Hexagonal ErCoPb from first principles

The starting structure is that of LiTmSn (P63mc), with Tm replaced by Er, Li replaced by Co, and Sn replaced by Pb.

VASP relaxed the atoms and the lattice in PBE, with PBE PAW potentials (Co, Er_3, Pb_d), a 520 eV cutoff, Gaussian smearing of 0.1 eV and 4×4×4 k-points along the computed cell's own vectors. The spins are collinear and spin–orbit coupling is left out, so no moment has an orbital part. An atom's moment is the part within a sphere round it, so the atoms' moments needn't add up to the cell's. In a test, a search of spin orders like the one below ended with antiparallel spins for three in four known antiferromagnets, and with parallel ones for seven in eight ferromagnets.

Computing times, on virtual CPUs of a shared server
Method | k-points | Work | Runs | Total CPU time
PBE (VASP) | 4×4×4 | 1 cell of 24 atoms, relaxed | 5 | 24 h
A total includes any relaxation, mostly from another method's geometry, and further runs for band edges, spin states, other properties or references, whose cells and meshes can differ.

The 4f electrons of Er are frozen in the core, as in Er³⁺, so no computed moment includes theirs. By Hund's rules the free ion has 9 μB, from spin and orbit together, and a crystal's field can lower that. The PBE formation energy is against the pure elements, each relaxed by the same method, and has no fitted corrections. In a test on known compounds, such values lay typically 0.05 eV per atom from measured enthalpies, and over 0.18 in one case of ten. It doesn't show whether the crystal is stable against other compounds.

Property | Method and value
Net spin moment of the 24-atom cell, without the 4f electrons of Er | PBE gives 0.00 μB
Formation energy | PBE gives −0.188 eV/atom
Volume | PBE gives 20.74 Å³ per atom

In PBE the state given has no atom with a moment of 0.1 μB or more, and no gap or one of under 0.1 eV. Its spins started with sizes of 2.5 μB on Co. The crystal was first relaxed from a start with parallel spins, and two other patterns of signs were then tried at that geometry. The first state is the one given. The nearest other had no atom with a moment of 0.1 μB or more, with a net moment of 0.01 μB for this cell, and lay within 1 meV per atom of Co of it, above or below. So small a difference leaves the true order open. The relaxation kept the symmetry of the atoms and their starting spins. Any distortions of under 0.02 Å were then averaged out.

The crystal is hexagonal, P63mc (No. 186), with a = 9.094 Å, c = 6.949 Å. These and the sites are of the conventional cell, and the computed one has 24 atoms.

Element | Site | Position | Spin moment in PBE, without the 4f electrons of Er (μB)
Co | 6c | 0.1670, 0.3339, 0.2234 | 0.00
Co | 2b | 2/3, 1/3, 0.2604 | 0.00
Er | 2a | 0, 0, 0.0371 | 0.00
Er | 6c | 0.5267, 0.0535, 0.0001 | 0.00
Pb | 6c | 0.3328, 0.1664, 0.2993 | 0.00
Pb | 2b | 1/3, 2/3, 0.1629 | 0.00